Relaxed structures: RbY2TlSe4

In RbY2TlSe4, every Y atom was replaced by Sc, In, La or Er. Each began in the structure of RbY2TlSe4, and the atoms and the lattice relaxed within its symmetry.

RbY2TlSe4 (P-6m2), relaxed in rMS-RPBEl (VASP):
{"group": "P-6m2", "cell": {"a": 4.238, "c": 15.947}, "sites": [["Rb", "1a", 0, 0, 0], ["Se", "2g", 0, 0, 0.3542], ["Se", "2h", "1/3", "2/3", 0.157], ["Tl", "1d", "1/3", "2/3", 0.5], ["Y", "2i", "2/3", "1/3", 0.2558]]}

RbY2TlSe4 (P-6m2), relaxed in rSCAN (VASP):
{"group": "P-6m2", "cell": {"a": 4.187, "c": 15.718}, "sites": [["Rb", "1a", 0, 0, 0], ["Se", "2g", 0, 0, 0.354], ["Se", "2h", "1/3", "2/3", 0.1541], ["Tl", "1d", "1/3", "2/3", 0.5], ["Y", "2i", "2/3", "1/3", 0.2541]]}

RbSc2TlSe4 (P-6m2), relaxed in PBEsol (VASP):
{"group": "P-6m2", "cell": {"a": 3.931, "c": 15.408}, "sites": [["Rb", "1a", 0, 0, 0], ["Sc", "2i", "2/3", "1/3", 0.2548], ["Se", "2g", 0, 0, 0.3516], ["Se", "2h", "1/3", "2/3", 0.1584], ["Tl", "1d", "1/3", "2/3", 0.5]]}

RbSc2TlSe4 (P-6m2), relaxed in r2SCAN (VASP):
{"group": "P-6m2", "cell": {"a": 3.987, "c": 15.619}, "sites": [["Rb", "1a", 0, 0, 0], ["Sc", "2i", "2/3", "1/3", 0.254], ["Se", "2g", 0, 0, 0.3493], ["Se", "2h", "1/3", "2/3", 0.1587], ["Tl", "1d", "1/3", "2/3", 0.5]]}

RbSc2TlSe4 (P-6m2), relaxed in rMS-RPBEl (VASP):
{"group": "P-6m2", "cell": {"a": 4.042, "c": 15.783}, "sites": [["Rb", "1a", 0, 0, 0], ["Sc", "2i", "2/3", "1/3", 0.2557], ["Se", "2g", 0, 0, 0.3499], ["Se", "2h", "1/3", "2/3", 0.1612], ["Tl", "1d", "1/3", "2/3", 0.5]]}

RbSc2TlSe4 (P-6m2), relaxed in rSCAN (VASP):
{"group": "P-6m2", "cell": {"a": 3.983, "c": 15.603}, "sites": [["Rb", "1a", 0, 0, 0], ["Sc", "2i", "2/3", "1/3", 0.2543], ["Se", "2g", 0, 0, 0.3495], ["Se", "2h", "1/3", "2/3", 0.1589], ["Tl", "1d", "1/3", "2/3", 0.5]]}

RbIn2TlSe4 (P-6m2), relaxed in HSE06 (VASP):
{"group": "P-6m2", "cell": {"a": 4.068, "c": 15.626}, "sites": [["In", "2i", "2/3", "1/3", 0.2549], ["Rb", "1a", 0, 0, 0], ["Se", "2g", 0, 0, 0.3511], ["Se", "2h", "1/3", "2/3", 0.1593], ["Tl", "1d", "1/3", "2/3", 0.5]]}

RbIn2TlSe4 (P-6m2), relaxed in PBEsol (VASP):
{"group": "P-6m2", "cell": {"a": 4.045, "c": 15.355}, "sites": [["In", "2i", "2/3", "1/3", 0.257], ["Rb", "1a", 0, 0, 0], ["Se", "2g", 0, 0, 0.3559], ["Se", "2h", "1/3", "2/3", 0.1593], ["Tl", "1d", "1/3", "2/3", 0.5]]}

RbIn2TlSe4 (P-6m2), relaxed in rMS-RPBEl (VASP):
{"group": "P-6m2", "cell": {"a": 4.117, "c": 15.813}, "sites": [["In", "2i", "2/3", "1/3", 0.2553], ["Rb", "1a", 0, 0, 0], ["Se", "2g", 0, 0, 0.3512], ["Se", "2h", "1/3", "2/3", 0.1606], ["Tl", "1d", "1/3", "2/3", 0.5]]}

RbIn2TlSe4 (P-6m2), relaxed in rSCAN (VASP):
{"group": "P-6m2", "cell": {"a": 4.072, "c": 15.614}, "sites": [["In", "2i", "2/3", "1/3", 0.2551], ["Rb", "1a", 0, 0, 0], ["Se", "2g", 0, 0, 0.3521], ["Se", "2h", "1/3", "2/3", 0.1586], ["Tl", "1d", "1/3", "2/3", 0.5]]}

RbLa2TlSe4 (P-6m2), relaxed in HSE06 (VASP):
{"group": "P-6m2", "cell": {"a": 4.423, "c": 15.732}, "sites": [["La", "2i", "2/3", "1/3", 0.2549], ["Rb", "1a", 0, 0, 0], ["Se", "2g", 0, 0, 0.3577], ["Se", "2h", "1/3", "2/3", 0.1517], ["Tl", "1d", "1/3", "2/3", 0.5]]}

RbLa2TlSe4 (P-6m2), relaxed in PBEsol (VASP):
{"group": "P-6m2", "cell": {"a": 4.373, "c": 15.418}, "sites": [["La", "2i", "2/3", "1/3", 0.2564], ["Rb", "1a", 0, 0, 0], ["Se", "2g", 0, 0, 0.3605], ["Se", "2h", "1/3", "2/3", 0.1518], ["Tl", "1d", "1/3", "2/3", 0.5]]}

RbLa2TlSe4 (P-6m2), relaxed in rMS-RPBEl (VASP):
{"group": "P-6m2", "cell": {"a": 4.468, "c": 15.937}, "sites": [["La", "2i", "2/3", "1/3", 0.2568], ["Rb", "1a", 0, 0, 0], ["Se", "2g", 0, 0, 0.3578], ["Se", "2h", "1/3", "2/3", 0.155], ["Tl", "1d", "1/3", "2/3", 0.5]]}

RbLa2TlSe4 (P-6m2), relaxed in rSCAN (VASP):
{"group": "P-6m2", "cell": {"a": 4.427, "c": 15.689}, "sites": [["La", "2i", "2/3", "1/3", 0.255], ["Rb", "1a", 0, 0, 0], ["Se", "2g", 0, 0, 0.3582], ["Se", "2h", "1/3", "2/3", 0.1512], ["Tl", "1d", "1/3", "2/3", 0.5]]}

RbSc2TlSe4 (P-6m2), held on the lattice of RbY2TlSe4, relaxed in HSE06 (VASP):
{"group": "P-6m2", "cell": {"a": 4.187, "c": 15.743}, "sites": [["Rb", "1a", 0, 0, 0], ["Sc", "2i", "2/3", "1/3", 0.2543], ["Se", "2g", 0, 0, 0.3451], ["Se", "2h", "1/3", "2/3", 0.1631], ["Tl", "1d", "1/3", "2/3", 0.5]]}

RbSc2TlSe4 (P-6m2), held on the lattice of RbY2TlSe4, relaxed in PBEsol (VASP):
{"group": "P-6m2", "cell": {"a": 4.132, "c": 15.508}, "sites": [["Rb", "1a", 0, 0, 0], ["Sc", "2i", "2/3", "1/3", 0.256], ["Se", "2g", 0, 0, 0.3485], ["Se", "2h", "1/3", "2/3", 0.1632], ["Tl", "1d", "1/3", "2/3", 0.5]]}

RbSc2TlSe4 (P-6m2), held on the lattice of RbY2TlSe4, relaxed in r2SCAN (VASP):
{"group": "P-6m2", "cell": {"a": 4.19, "c": 15.734}, "sites": [["Rb", "1a", 0, 0, 0], ["Sc", "2i", "2/3", "1/3", 0.2549], ["Se", "2g", 0, 0, 0.3462], ["Se", "2h", "1/3", "2/3", 0.163], ["Tl", "1d", "1/3", "2/3", 0.5]]}

RbSc2TlSe4 (P-6m2), held on the lattice of RbY2TlSe4, relaxed in rMS-RPBEl (VASP):
{"group": "P-6m2", "cell": {"a": 4.238, "c": 15.946}, "sites": [["Rb", "1a", 0, 0, 0], ["Sc", "2i", "2/3", "1/3", 0.2541], ["Se", "2g", 0, 0, 0.3447], ["Se", "2h", "1/3", "2/3", 0.1637], ["Tl", "1d", "1/3", "2/3", 0.5]]}

RbSc2TlSe4 (P-6m2), held on the lattice of RbY2TlSe4, relaxed in rSCAN (VASP):
{"group": "P-6m2", "cell": {"a": 4.187, "c": 15.718}, "sites": [["Rb", "1a", 0, 0, 0], ["Sc", "2i", "2/3", "1/3", 0.2555], ["Se", "2g", 0, 0, 0.3466], ["Se", "2h", "1/3", "2/3", 0.1635], ["Tl", "1d", "1/3", "2/3", 0.5]]}
